In3Al2N4Sb (Cm)

This crystal was built from In3Al2As4Sb (Cm; itself made from InAs by substitution) by replacing As by N.

Method
Structure relaxed by PBEsol in a DFT program. Relaxed separately: the machine-learned potential PET-OMAD-S.

Computing times, on virtual CPUs of a shared Intel Xeon (Granite Rapids) server
Method | k-points | One run
PBEsol | 9×7×4 | 2.3 min on 2 CPUs
r2SCAN | 9×7×4 | 2.4 min on 2 CPUs
HSE06 | 5×4×2 | 4.1 min on 2 CPUs
PET-OMAD-S | n/a | under 1 s on 1 CPU
One run is the wall time to compute the 10-atom cell from scratch, at fixed geometry with those k-points, plus any analysis of its bands, orbitals and charges, which differs between methods.

The density of states is a broadened average over interpolated bands, and can be 20% or more from the value at the Fermi level itself.

Properties
Property | Method and value
Formation energy (eV/atom) | PBEsol gives −0.194, PET-OMAD-S gives −0.234
Volume per atom (Å³) | PBEsol gives 16.07, PET-OMAD-S gives 16.03
Bulk modulus (GPa) | PET-OMAD-S gives 114
Density of states at E_F (states/eV per atom) | PBEsol gives 0.15
Highest phonon at Γ (cm⁻¹) | PBEsol gives 653, PET-OMAD-S gives 673

It has no band gap in PBEsol.

Stability
At 0 K, PBEsol finds no imaginary vibration at the zone centre, though PET-OMAD-S finds it unstable, with imaginary vibration in a supercell of 80 atoms (down to 33i cm⁻¹).

Structure
data_In3Al2N4Sb
_symmetry_space_group_name_H-M 'Cm'
_symmetry_Int_Tables_number 8
_cell_length_a 18.361
_cell_length_b 3.492
_cell_length_c 5.179
_cell_angle_alpha 90
_cell_angle_beta 104.58
_cell_angle_gamma 90
loop_
_atom_site_label
_atom_site_fract_x
_atom_site_fract_y
_atom_site_fract_z
Al1 0.7023 0 0.8052
Al2 0.321 0 0.6093
N1 0.9883 0 0.0159
N2 0.5992 0 0.6128
N3 0.8051 0 0.7686
N4 0.4008 0 0.4418
In1 0.5015 0 0.7821
In2 0.0826 0 0.3558
In3 0.8897 0 0.1776
Sb1 0.2094 0 0.181